Relaxed structures: Ca2Mg3In

In Ca2Mg3In, one Mg atom in 12 was replaced by Cd, Sn or Au. All runs used one cell of 24 atoms, in which the atoms and the lattice relaxed.

Ca2Mg3In (R-3m), relaxed in PBEsol (VASP):
{"group": "R-3m", "cell": {"a": 6.05, "c": 15.093}, "sites": [["Ca", "6c", 0, 0, 0.1266], ["In", "3b", 0, 0, 0.5], ["Mg", "9e", 0, 0.5, 0]]}

Cd substituting for Mg in Ca2Mg3In (R-3m), 1 in 12, relaxed in PBEsol (VASP):
{"group": "C2/m", "cell": {"a": 12.246, "b": 12.07, "c": 8.553, "beta": 91.07}, "sites": [["Ca", "4i", 0.1228, 0.5, 0.1297], ["Ca", "4i", 0.1243, 0, 0.1281], ["Ca", "8j", 0.1261, 0.2521, 0.3751], ["Cd", "2d", 0, 0.5, 0.5], ["In", "4g", 0, 0.2511, 0], ["In", "4i", 0.2479, 0, 0.4992], ["Mg", "2c", 0, 0, 0.5], ["Mg", "4e", 0.25, 0.25, 0], ["Mg", "8j", 0.1228, 0.3758, 0.7459], ["Mg", "8j", 0.1249, 0.1251, 0.7504]]}

Sn substituting for Mg in Ca2Mg3In (R-3m), 1 in 12, relaxed in PBEsol (VASP):
{"group": "C2/m", "cell": {"a": 12.28, "b": 12.059, "c": 8.551, "beta": 90.7}, "sites": [["Ca", "4i", 0.1218, 0.5, 0.1321], ["Ca", "4i", 0.124, 0, 0.1277], ["Ca", "8j", 0.1254, 0.2542, 0.3767], ["In", "4g", 0, 0.2544, 0], ["In", "4i", 0.2421, 0, 0.4947], ["Mg", "2c", 0, 0, 0.5], ["Mg", "4e", 0.25, 0.25, 0], ["Mg", "8j", 0.1253, 0.1251, 0.7507], ["Mg", "8j", 0.1267, 0.3755, 0.7483], ["Sn", "2d", 0, 0.5, 0.5]]}

Au substituting for Mg in Ca2Mg3In (R-3m), 1 in 12, relaxed in PBEsol (VASP):
{"group": "C2/m", "cell": {"a": 12.169, "b": 12.025, "c": 8.497, "beta": 91.48}, "sites": [["Au", "2d", 0, 0.5, 0.5], ["Ca", "4i", 0.1218, 0.5, 0.132], ["Ca", "4i", 0.1255, 0, 0.1294], ["Ca", "8j", 0.1255, 0.2537, 0.3755], ["In", "4g", 0, 0.2521, 0], ["In", "4i", 0.2461, 0.5, 0.498], ["Mg", "2c", 0, 0, 0.5], ["Mg", "4e", 0.25, 0.25, 0], ["Mg", "8j", 0.1179, 0.3771, 0.7388], ["Mg", "8j", 0.125, 0.1253, 0.75]]}
